Relaxed structures: Mn2Fe3Pt3Ni8

In Mn2Fe3Pt3Ni8, one Mn atom in 4 (next to 1 Fe, 1 Mn, 8 Ni and 2 Pt) was replaced by Mo or Ag. All runs used one cell of 32 atoms, in which the atoms and the lattice relaxed.

Mn2Fe3Pt3Ni8 (Pm), spin-polarized, relaxed in PBEsol:
{"group": "Pm", "cell": {"a": 4.417, "b": 5.117, "c": 8.534, "beta": 101.16}, "sites": [["Fe", "1a", 0.261, 0, 0.7495], ["Fe", "1b", 0.2545, 0.5, 0.7516], ["Fe", "1b", 0.4991, 0.5, 0.5008], ["Mn", "1a", 0.0029, 0, 0.9958], ["Mn", "1a", 0.7426, 0, 0.2517], ["Ni", "2c", 0.0071, 0.2572, 0.5106], ["Ni", "2c", 0.2406, 0.2476, 0.2483], ["Ni", "2c", 0.5001, 0.245, 0.9952], ["Ni", "2c", 0.7506, 0.251, 0.7465], ["Pt", "1a", 0.4971, 0, 0.5005], ["Pt", "1b", 0.005, 0.5, 0.9938], ["Pt", "1b", 0.7411, 0.5, 0.255]]}

Mn2Fe3Pt3Ni8 (Pm), spin-polarized, relaxed in r2SCAN:
{"group": "Pm", "cell": {"a": 4.453, "b": 5.199, "c": 8.648, "beta": 102.11}, "sites": [["Fe", "1a", 0.2645, 0, 0.7486], ["Fe", "1b", 0.2506, 0.5, 0.7518], ["Fe", "1b", 0.5033, 0.5, 0.5], ["Mn", "1a", 0.0048, 0, 0.9967], ["Mn", "1a", 0.7384, 0, 0.2516], ["Ni", "2c", 0.0078, 0.2576, 0.5117], ["Ni", "2c", 0.2405, 0.2517, 0.2507], ["Ni", "2c", 0.4996, 0.2506, 0.9927], ["Ni", "2c", 0.7512, 0.2521, 0.7458], ["Pt", "1a", 0.4958, 0, 0.5011], ["Pt", "1b", 0.0032, 0.5, 0.9941], ["Pt", "1b", 0.741, 0.5, 0.2543]]}

Mo substituting for Mn (next to 1 Fe, 1 Mn, 8 Ni and 2 Pt) in Mn2Fe3Pt3Ni8 (Pm), 1 in 4, spin-polarized, relaxed in PBEsol:
32
Lattice="-4.422 5.1407 0.0174 -4.422 -5.1407 0.0174 2.866 0 8.3487" pbc="T T T"
Ni -6.657 -1.254 0.047
Mo -4.451 0 0.048
Mn -0.018 0 0.035
Ni -6.657 1.254 0.047
Pt -4.459 -2.579 0.073
Ni -2.211 -1.249 0.057
Ni -2.211 1.249 0.057
Pt -4.459 2.579 0.073
Ni -3.699 -3.857 2.131
Fe -1.511 -2.572 2.097
Ni -3.69 -1.296 2.133
Fe -5.915 0 2.084
Fe -1.518 0 2.109
Ni -3.69 1.296 2.133
Fe -1.511 2.572 2.097
Ni -3.699 3.857 2.131
Ni -5.211 -1.323 4.111
Ni -0.788 -1.321 4.097
Ni -5.211 1.323 4.111
Ni -0.788 1.321 4.097
Fe -2.976 -2.578 4.186
Pt -7.396 0 4.21
Pt -2.974 0 4.186
Fe -2.976 2.578 4.186
Pt -4.449 -2.576 6.239
Pt -4.449 2.576 6.239
Ni -2.248 -3.875 6.303
Ni -2.257 -1.268 6.297
Mn -4.472 0 6.256
Mn -0.055 0 6.272
Ni -2.257 1.268 6.297
Ni -2.248 3.875 6.303

Mo substituting for Mn (next to 1 Fe, 1 Mn, 8 Ni and 2 Pt) in Mn2Fe3Pt3Ni8 (Pm), 1 in 4, spin-polarized, relaxed in r2SCAN:
32
Lattice="-4.4617 5.2034 0.0519 -4.4617 -5.2034 0.0519 2.8269 0 8.4237" pbc="T T T"
Mn -0.025 0 0.031
Pt -4.495 -2.601 0.107
Ni -6.714 -1.288 0.12
Ni -2.241 -1.281 0.085
Mo -4.505 0 0.087
Ni -6.714 1.288 0.12
Ni -2.241 1.281 0.085
Pt -4.495 2.601 0.107
Fe -1.529 -2.584 2.121
Fe -1.529 2.584 2.121
Ni -3.751 -3.894 2.189
Ni -3.752 -1.302 2.189
Fe -6.016 0 2.172
Fe -1.562 0 2.159
Ni -3.752 1.302 2.189
Ni -3.751 3.894 2.189
Ni -0.825 -1.343 4.145
Ni -0.825 1.343 4.145
Ni -5.287 -1.347 4.186
Ni -5.287 1.347 4.186
Fe -3.057 -2.61 4.268
Pt -7.487 0 4.309
Pt -3.025 0 4.256
Fe -3.057 2.61 4.268
Mn -0.074 0 6.325
Ni -2.31 -3.891 6.382
Pt -4.534 -2.601 6.35
Ni -2.312 -1.299 6.382
Mn -4.548 0 6.358
Ni -2.312 1.299 6.382
Pt -4.534 2.601 6.35
Ni -2.31 3.891 6.382

Ag substituting for Mn (next to 1 Fe, 1 Mn, 8 Ni and 2 Pt) in Mn2Fe3Pt3Ni8 (Pm), 1 in 4, spin-polarized, relaxed in PBEsol:
32
Lattice="-4.4264 5.1554 0.0409 -4.4264 -5.1554 0.0409 2.8245 0 8.3604" pbc="T T T"
Mn -0.033 0 0.034
Pt -4.464 -2.641 0.088
Ni -6.68 -1.285 0.12
Ni -2.207 -1.284 0.084
Ag -4.448 0 0.052
Ni -6.68 1.285 0.12
Ni -2.207 1.284 0.084
Pt -4.464 2.641 0.088
Fe -1.558 0 2.126
Ni -3.731 -3.874 2.166
Fe -5.935 -2.571 2.15
Ni -3.709 -1.343 2.186
Fe -5.98 0 2.172
Ni -3.709 1.343 2.186
Fe -5.935 2.571 2.15
Ni -3.731 3.874 2.166
Ni -0.816 -1.325 4.115
Ni -0.816 1.325 4.115
Fe -3.016 -2.58 4.211
Ni -5.242 -1.327 4.159
Pt -3.007 0 4.207
Ni -5.242 1.327 4.159
Fe -3.016 2.58 4.211
Pt -7.425 0 4.255
Ni -2.267 -3.888 6.306
Pt -4.474 -2.581 6.298
Ni -2.272 -1.329 6.254
Mn -4.469 0 6.325
Mn -0.057 0 6.269
Ni -2.272 1.329 6.254
Pt -4.474 2.581 6.298
Ni -2.267 3.888 6.306

Ag substituting for Mn (next to 1 Fe, 1 Mn, 8 Ni and 2 Pt) in Mn2Fe3Pt3Ni8 (Pm), 1 in 4, spin-polarized, relaxed in r2SCAN:
32
Lattice="-4.4582 5.2409 0.0767 -4.4582 -5.2409 0.0767 2.7776 0 8.4049" pbc="T T T"
Mn -0.047 0 0.018
Pt -4.498 -2.68 0.122
Ni -2.242 -1.333 0.139
Ni -2.242 1.333 0.139
Pt -4.498 2.68 0.122
Ni -6.731 -1.329 0.2
Ni -6.731 1.329 0.2
Ni -3.776 -3.935 2.215
Fe -5.974 -2.617 2.221
Ni -3.756 -1.363 2.222
Fe -6.043 0 2.235
Fe -1.59 0 2.167
Ni -3.756 1.363 2.222
Fe -5.974 2.617 2.221
Ni -3.776 3.935 2.215
Ni -0.855 -1.355 4.149
Ni -0.855 1.355 4.149
Ni -5.312 -1.353 4.224
Ni -5.312 1.353 4.224
Fe -3.092 -2.622 4.275
Pt -7.506 0 4.344
Pt -3.052 0 4.258
Fe -3.092 2.622 4.275
Ni -2.329 -1.376 6.304
Mn -0.089 0 6.328
Ni -2.329 1.376 6.304
Ni -2.327 -3.928 6.354
Pt -4.554 -2.622 6.395
Mn -4.532 0 6.408
Pt -4.554 2.622 6.395
Ni -2.327 3.928 6.354
Ag -1.719 0 8.474
